Relaxed structures: MgZn2O3

In strained MgZn2O3, one Mg atom in 4 was replaced by Y or Au. All runs used one cell of 24 atoms, in which the atoms and the lattice normal to the strained plane relaxed.

Y substituting for Mg in MgZn2O3 (P3m1), under +0.75% of biaxial strain in the (0001) plane ({111} on the underlying cubic axes), 1 in 4, relaxed in PBE (VASP):
{"group": "P3m1", "cell": {"a": 6.591, "c": 8.131}, "sites": [["Mg", "3d", 0.0013, 0.5006, 0.0027], ["O", "1a", 0, 0, 0.7303], ["O", "1b", "1/3", "2/3", 0.077], ["O", "1c", "2/3", "1/3", 0.4242], ["O", "3d", 0.0012, 0.5006, 0.7577], ["O", "3d", 0.1678, 0.3357, 0.4113], ["O", "3d", 0.3491, 0.1746, 0.086], ["Y", "1a", 0, 0, 0.9941], ["Zn", "1b", "1/3", "2/3", 0.3271], ["Zn", "1c", "2/3", "1/3", 0.6726], ["Zn", "3d", 0.1726, 0.3453, 0.6579], ["Zn", "3d", 0.3379, 0.169, 0.3426]]}

Au substituting for Mg in MgZn2O3 (P3m1), under +0.75% of biaxial strain in the (0001) plane ({111} on the underlying cubic axes), 1 in 4, spin-polarized, relaxed in PBE (VASP):
{"group": "P3m1", "cell": {"a": 6.591, "c": 8.112}, "sites": [["Au", "1a", 0, 0, 0.9725], ["Mg", "3d", 0.0034, 0.5017, 0.004], ["O", "1a", 0, 0, 0.7051], ["O", "1b", "1/3", "2/3", 0.0793], ["O", "1c", "2/3", "1/3", 0.428], ["O", "3d", 0.001, 0.5005, 0.7562], ["O", "3d", 0.1691, 0.3383, 0.4147], ["O", "3d", 0.3594, 0.1797, 0.0958], ["Zn", "1b", "1/3", "2/3", 0.3256], ["Zn", "1c", "2/3", "1/3", 0.673], ["Zn", "3d", 0.1727, 0.3454, 0.6619], ["Zn", "3d", 0.3349, 0.1674, 0.3395]]}
